Relaxed structures: CrMnO4

In CrMnO4, one O atom in 16 (next to 1 Cr and 2 Mn) was replaced by N or Cl. All runs used one cell of 24 atoms, in which the atoms and the lattice relaxed.

N substituting for O (next to 1 Cr and 2 Mn) in CrMnO4 (Cmmm), 1 in 16, spin-polarized, relaxed in PBEsol:
{"group": "Imm2", "cell": {"a": 6.207, "b": 11.361, "c": 6.227}, "sites": [["Cr", "2a", 0, 0, 0.4912], ["Cr", "2b", 0, 0.5, 0.5076], ["Cr", "4d", 0, 0.2504, 0.4967], ["Mn", "4d", 0, 0.121, 0.9906], ["Mn", "4d", 0, 0.3741, 0.0036], ["N", "2a", 0, 0, 0.8076], ["O", "2a", 0, 0, 0.1939], ["O", "2b", 0, 0.5, 0.1986], ["O", "2b", 0, 0.5, 0.8068], ["O", "4d", 0, 0.2499, 0.8039], ["O", "4d", 0, 0.2514, 0.1987], ["O", "8e", 0.1964, 0.1244, 0.4999], ["O", "8e", 0.1967, 0.3752, 0.5019]]}

Cl substituting for O (next to 1 Cr and 2 Mn) in CrMnO4 (Cmmm), 1 in 16, spin-polarized, relaxed in PBEsol:
{"group": "Imm2", "cell": {"a": 6.172, "b": 11.563, "c": 6.441}, "sites": [["Cl", "2a", 0, 0, 0.2093], ["Cr", "2a", 0, 0, 0.5543], ["Cr", "2b", 0, 0.5, 0.4952], ["Cr", "4d", 0, 0.2502, 0.4883], ["Mn", "4d", 0, 0.1415, 0.9822], ["Mn", "4d", 0, 0.3797, 0.9993], ["O", "2a", 0, 0, 0.8239], ["O", "2b", 0, 0.5, 0.193], ["O", "2b", 0, 0.5, 0.8017], ["O", "4d", 0, 0.2508, 0.1898], ["O", "4d", 0, 0.2595, 0.7975], ["O", "8e", 0.1952, 0.1242, 0.5153], ["O", "8e", 0.1961, 0.3731, 0.4868]]}
